Relaxed structures from a DFT study of La on Al's site in AlSb (F-43m)

They can include metastable forms and reference structures, such as a clean host or a free molecule. Learned potentials proposed many of the starting structures, and made any amorphous part.

A periodic cell (Al26LaSb27, charge +1, net moment 1 μB), relaxed in DD-RSH-CAM:
54
Lattice="9.2372 0 -9.2372 0 9.2372 -9.2372 9.2372 9.2372 0" pbc="T T T"
Sb 10.617 10.585 -17.098
Sb 13.745 13.755 -16.934
Sb 16.373 16.609 -16.369
Al 12.267 9.291 -15.446
Al 15.371 12.315 -15.382
Al 9.21 6.13 -15.23
Sb 10.776 13.76 -13.965
Sb 13.844 10.746 -13.867
Sb 13.838 16.95 -13.87
Sb 10.773 7.755 -13.832
Sb 7.717 10.888 -13.796
Sb 16.917 13.774 -13.77
Al 6.165 6.169 -12.308
Al 12.284 6.184 -12.29
Al 9.217 9.271 -12.295
Al 15.421 9.296 -12.288
Al 12.328 12.316 -12.343
Al 18.45 12.251 -12.235
Sb 11.335 16.623 -11.325
Sb 10.761 4.609 -10.771
Sb 7.698 7.713 -10.777
Sb 13.831 7.751 -10.775
Sb 10.765 10.83 -10.782
Sb 4.683 10.889 -10.755
Sb 13.937 13.776 -10.796
Sb 17.042 10.655 -10.661
Sb 7.751 14.016 -10.725
Al 3.243 6.134 -9.262
Al 6.182 9.271 -9.254
Al 15.472 12.256 -9.259
La 9.154 17.399 -9.31
Al 12.199 2.986 -9.223
Al 15.219 6.117 -9.206
Al 9.228 6.152 -9.247
Al 12.281 9.271 -9.234
Al 9.234 12.361 -9.24
Sb 10.713 14.023 -7.762
Sb 7.705 4.61 -7.711
Sb 10.756 7.715 -7.718
Sb 4.646 7.755 -7.699
Sb 7.696 10.829 -7.706
Sb 13.772 10.893 -7.732
Al 9.255 2.986 -6.275
Al 3.043 3.243 -6.192
Al 6.188 6.185 -6.186
Al 12.284 6.16 -6.191
Al 9.243 9.271 -6.191
Al 6.026 0.265 -6.049
Sb 10.745 10.892 -4.697
Sb 4.613 4.716 -4.624
Sb 7.702 7.752 -4.638
Al 9.274 6.123 -3.251
Al 3.192 0.267 -3.207
Al 6.179 3.237 -3.059

A periodic cell (Al26LaSb27), relaxed in DD-RSH-CAM:
54
Lattice="9.2372 0 -9.2372 0 9.2372 -9.2372 9.2372 9.2372 0" pbc="T T T"
Al 12.146 12.143 -18.451
Al 15.317 15.325 -18.293
Sb 10.421 10.458 -17.292
Sb 13.718 13.724 -16.946
Sb 16.774 16.769 -16.557
Al 12.141 9.297 -15.572
Al 9.263 12.146 -15.564
Al 15.384 12.322 -15.396
Al 12.309 15.376 -15.402
Al 9.303 6.115 -15.259
Al 6.118 9.304 -15.27
Sb 13.729 10.783 -13.984
Sb 10.765 13.728 -13.99
Sb 13.85 16.924 -13.859
Sb 10.83 7.745 -13.813
Sb 7.734 10.834 -13.803
Sb 16.929 13.845 -13.845
Al 3.204 9.304 -12.353
Al 15.332 9.44 -12.38
Al 9.421 15.329 -12.389
Al 9.301 3.195 -12.337
Al 6.172 6.168 -12.302
Al 12.399 6.235 -12.252
Al 9.256 9.254 -12.285
Al 12.315 12.322 -12.329
Al 6.227 12.408 -12.248
Sb 16.81 11.118 -10.898
Sb 11.151 16.775 -10.927
Sb 7.711 7.711 -10.764
Sb 13.866 13.845 -10.783
Sb 10.836 4.675 -10.742
Sb 13.968 7.781 -10.699
Sb 4.674 10.834 -10.74
Sb 10.8 10.802 -10.747
Sb 7.781 13.972 -10.693
Al 6.134 3.197 -9.171
Al 3.217 6.114 -9.168
Al 9.257 6.187 -9.218
Al 6.191 9.255 -9.217
Al 12.354 9.29 -9.185
Al 9.291 12.35 -9.183
Sb 10.797 7.732 -7.678
Sb 7.729 10.803 -7.673
Sb 7.733 4.675 -7.638
Sb 4.663 7.746 -7.642
Sb 13.892 10.83 -7.648
Sb 10.824 13.899 -7.649
Al 3.133 3.135 -6.102
Al 6.224 6.235 -6.074
Al 9.291 9.29 -6.119
Sb 4.677 4.686 -4.56
Sb 10.826 10.83 -4.579
Sb 7.776 7.782 -4.505
La 8.428 8.376 -0.804

A periodic cell (Al26LaSb27, charge -1, net moment 1 μB), relaxed in DD-RSH-CAM:
54
Lattice="9.2372 0 -9.2372 0 9.2372 -9.2372 9.2372 9.2372 0" pbc="T T T"
Al 12.14 12.125 -18.436
Al 15.283 15.331 -18.259
Sb 10.412 10.432 -17.299
Sb 13.727 13.687 -16.929
Sb 16.842 16.836 -16.65
Al 12.152 9.332 -15.561
Al 9.276 12.127 -15.571
Al 12.316 15.348 -15.398
Al 9.284 6.147 -15.286
Al 6.121 9.265 -15.299
Sb 10.784 13.689 -13.984
Sb 13.774 10.751 -13.94
Sb 16.933 13.859 -13.857
Sb 13.846 16.912 -13.862
Sb 10.833 7.746 -13.821
Sb 7.719 10.818 -13.818
Al 9.456 15.326 -12.422
Al 9.302 3.212 -12.339
Al 6.171 6.164 -12.304
Al 3.171 9.263 -12.346
Al 9.254 9.252 -12.292
Al 15.401 9.46 -12.31
Al 12.337 12.294 -12.316
Al 6.216 12.393 -12.257
Al 12.395 6.245 -12.245
Sb 11.05 16.84 -10.859
Sb 7.714 7.705 -10.76
Sb 4.657 10.817 -10.753
Sb 16.905 11.16 -10.809
Sb 13.854 13.861 -10.781
Sb 10.85 4.67 -10.742
Sb 13.923 7.787 -10.675
Sb 10.796 10.792 -10.736
Sb 7.762 13.965 -10.711
Al 6.133 3.21 -9.176
Al 3.187 6.145 -9.189
Al 9.259 6.169 -9.215
Al 6.184 9.252 -9.218
Al 12.346 9.277 -9.162
Al 9.284 12.36 -9.191
Sb 10.804 7.712 -7.671
Sb 7.741 10.791 -7.677
Sb 10.821 13.907 -7.651
Sb 7.73 4.669 -7.626
Sb 4.655 7.745 -7.64
Sb 13.891 10.834 -7.646
Al 3.133 3.139 -6.102
Al 6.23 6.246 -6.077
Al 9.313 9.275 -6.127
Al 6.162 12.295 -6.139
Sb 4.677 4.7 -4.559
Sb 10.828 10.832 -4.58
Sb 7.804 7.784 -4.546
La 8.148 8.225 -1.078

A periodic cell (Al26LaSb27, charge -2, net moment 2 μB), relaxed in DD-RSH-CAM:
54
Lattice="9.2372 0 -9.2372 0 9.2372 -9.2372 9.2372 9.2372 0" pbc="T T T"
Al 12.155 12.147 -18.418
Al 15.312 15.336 -18.28
Sb 10.43 10.459 -17.283
Sb 13.738 13.725 -16.933
Sb 16.885 16.903 -16.698
Al 12.154 9.34 -15.558
Al 9.294 12.148 -15.556
Al 15.394 12.31 -15.386
Al 12.314 15.368 -15.392
Al 9.248 6.15 -15.316
Al 6.139 9.252 -15.309
Sb 10.772 13.73 -13.968
Sb 13.765 10.77 -13.946
Sb 13.85 16.918 -13.859
Sb 10.817 7.734 -13.841
Sb 7.712 10.827 -13.829
Sb 16.936 13.853 -13.847
Al 9.438 15.348 -12.389
Al 9.266 3.165 -12.31
Al 6.168 6.162 -12.305
Al 12.374 6.236 -12.257
Al 3.171 9.257 -12.329
Al 9.25 9.256 -12.306
Al 15.383 9.475 -12.329
Al 12.323 12.311 -12.32
Al 6.211 12.386 -12.264
Sb 10.835 4.656 -10.752
Sb 7.713 7.708 -10.761
Sb 4.652 10.831 -10.757
Sb 13.861 13.853 -10.776
Sb 11.013 16.922 -10.815
Sb 13.881 7.794 -10.698
Sb 10.796 10.791 -10.742
Sb 16.975 11.02 -10.737
Sb 7.762 13.881 -10.706
Al 6.16 3.163 -9.212
Al 3.158 6.154 -9.225
Al 9.257 6.164 -9.216
Al 6.172 9.257 -9.22
Al 12.341 9.275 -9.176
Al 9.286 12.343 -9.19
Sb 4.636 7.735 -7.655
Sb 10.799 7.717 -7.673
Sb 7.738 10.791 -7.675
Sb 13.894 10.826 -7.653
Sb 10.816 13.903 -7.66
Sb 7.72 4.654 -7.641
Al 3.126 3.132 -6.112
Al 6.218 6.234 -6.1
Al 9.304 9.276 -6.127
Sb 4.669 4.69 -4.568
Sb 7.774 7.796 -4.593
Sb 10.826 10.829 -4.576
La 8.008 8.002 -1.224

A periodic cell (Al26LaSb27, charge -4), relaxed in DD-RSH-CAM:
54
Lattice="9.2372 0 -9.2372 0 9.2372 -9.2372 9.2372 9.2372 0" pbc="T T T"
Sb 14.14 13.985 -17.158
Sb 17.208 17.274 -16.956
Sb 11.578 12.27 -16.19
Al 11.934 9.359 -15.787
Al 12.152 14.886 -15.542
Al 18.414 15.465 -15.411
Al 15.352 18.313 -15.377
Al 9.056 12.115 -15.254
Sb 13.675 10.688 -14.043
Sb 13.692 16.696 -14.014
Sb 10.803 7.714 -13.873
Sb 16.906 13.814 -13.937
Sb 7.535 10.644 -13.705
Sb 10.501 13.9 -13.632
Al 15.249 9.24 -12.463
Al 12.223 12.264 -12.403
Al 15.318 15.314 -12.386
Al 12.282 6.146 -12.324
Al 9.208 9.119 -12.275
Al 12.317 18.299 -12.349
Al 6.176 12.342 -12.248
Al 9.284 15.58 -12.047
Sb 4.723 10.632 -10.892
Sb 16.806 10.67 -10.899
Sb 10.78 4.506 -10.833
Sb 7.69 7.517 -10.773
Sb 13.897 7.653 -10.777
Sb 10.77 10.694 -10.754
Sb 13.768 13.797 -10.813
Sb 7.744 13.892 -10.708
Sb 10.743 17.199 -10.531
Al 3.326 12.294 -9.427
Al 15.355 12.244 -9.335
Al 12.31 15.444 -9.289
Al 9.25 5.974 -9.212
Al 6.195 9.11 -9.24
Al 12.316 9.133 -9.212
Al 9.268 12.284 -9.204
Al 6.471 15.646 -9.181
La 9.877 1.351 -8.67
Sb 7.656 4.483 -7.687
Sb 10.786 7.54 -7.684
Sb 4.604 7.691 -7.654
Sb 7.723 10.695 -7.696
Sb 13.855 10.719 -7.686
Sb 10.782 13.894 -7.683
Al 6.166 6.123 -6.191
Al 9.26 9.127 -6.151
Al 6.086 12.267 -6.24
Al 12.305 12.284 -6.16
Sb 4.621 4.601 -4.609
Sb 7.692 7.646 -4.574
Sb 10.783 10.714 -4.609
Al 9.133 12.239 -3.117

A periodic cell (Al26LaSb27, charge -3, net moment 1 μB), relaxed in DD-RSH-CAM:
54
Lattice="9.2372 0 -9.2372 0 9.2372 -9.2372 9.2372 9.2372 0" pbc="T T T"
Sb 14.155 14 -17.098
Sb 17.183 17.22 -16.952
Sb 11.568 12.245 -16.155
Al 11.941 9.312 -15.783
Al 12.165 14.938 -15.535
Al 18.422 15.439 -15.401
Al 15.359 18.331 -15.391
Al 9.099 12.367 -15.179
Sb 13.673 10.661 -14.045
Sb 13.709 16.733 -14
Sb 10.804 7.69 -13.868
Sb 16.903 13.803 -13.922
Sb 7.621 10.67 -13.787
Sb 10.594 13.975 -13.569
Al 12.253 12.236 -12.384
Al 15.32 15.32 -12.388
Al 9.23 9.129 -12.289
Al 6.192 12.299 -12.271
Al 12.318 18.327 -12.343
Al 9.256 15.608 -12.033
Sb 16.8 10.623 -10.908
Sb 10.749 4.498 -10.841
Sb 7.676 7.555 -10.794
Sb 13.876 7.636 -10.788
Sb 4.68 10.668 -10.839
Sb 10.769 10.697 -10.752
Sb 13.784 13.795 -10.814
Sb 7.737 13.876 -10.727
Sb 10.762 17.193 -10.532
Al 15.345 12.206 -9.352
Al 3.324 12.409 -9.376
Al 12.316 15.428 -9.284
Al 9.231 6.008 -9.243
Al 6.186 9.127 -9.235
Al 12.308 9.124 -9.221
Al 9.265 12.288 -9.207
Al 6.447 15.63 -9.215
La 9.821 1.271 -8.68
Sb 7.637 4.491 -7.729
Sb 10.773 7.542 -7.697
Sb 4.613 7.677 -7.664
Sb 7.725 10.698 -7.698
Sb 13.845 10.707 -7.698
Sb 10.783 13.884 -7.686
Al 6.148 6.101 -6.185
Al 9.252 9.123 -6.159
Al 6.099 12.241 -6.217
Al 12.297 12.269 -6.171
Sb 4.622 4.563 -4.612
Sb 7.686 7.631 -4.593
Sb 10.775 10.704 -4.62
Al 6.002 9.205 -3.238
Al 3.049 6.111 -3.098
Al 9.121 12.206 -3.125

A periodic cell (Al26LaSb27, charge -2), relaxed in DD-RSH-CAM:
54
Lattice="9.2372 0 -9.2372 0 9.2372 -9.2372 9.2372 9.2372 0" pbc="T T T"
Al 12.154 12.136 -18.43
Al 15.219 15.395 -18.254
Sb 10.436 10.458 -17.278
Sb 13.758 13.68 -16.931
Sb 16.899 16.912 -16.735
Al 9.277 12.135 -15.566
Al 12.168 9.355 -15.549
Al 12.333 15.326 -15.399
Al 9.249 6.172 -15.316
Al 6.122 9.243 -15.33
Sb 10.807 13.666 -13.978
Sb 13.8 10.75 -13.921
Sb 16.94 13.862 -13.851
Sb 13.844 16.913 -13.866
Sb 10.82 7.747 -13.841
Sb 7.702 10.814 -13.832
Al 9.484 15.335 -12.478
Al 9.273 3.174 -12.318
Al 6.168 6.165 -12.306
Al 12.36 6.243 -12.253
Al 3.143 9.237 -12.338
Al 9.249 9.256 -12.303
Al 15.394 9.455 -12.282
Al 12.352 12.275 -12.3
Al 6.215 12.399 -12.259
Sb 10.837 4.652 -10.755
Sb 7.718 7.703 -10.758
Sb 4.649 10.814 -10.768
Sb 13.854 13.866 -10.775
Sb 10.952 16.9 -10.816
Sb 13.818 7.8 -10.664
Sb 10.793 10.78 -10.727
Sb 17.013 11.077 -10.705
Sb 7.771 13.961 -10.72
Al 6.144 3.168 -9.212
Al 9.258 6.148 -9.213
Al 3.151 6.171 -9.226
Al 6.176 9.255 -9.222
Al 9.279 12.356 -9.204
Al 12.328 9.274 -9.13
Sb 4.638 7.745 -7.653
Sb 10.808 7.686 -7.661
Sb 7.753 10.781 -7.679
Sb 10.809 13.917 -7.662
Sb 7.71 4.648 -7.641
Sb 13.879 10.848 -7.641
Al 3.124 3.155 -6.1
Al 6.226 6.248 -6.101
Al 9.334 9.26 -6.135
Al 6.18 12.285 -6.132
Sb 4.671 4.72 -4.56
Sb 7.832 7.769 -4.612
Sb 10.825 10.835 -4.582
La 7.953 8.037 -1.267
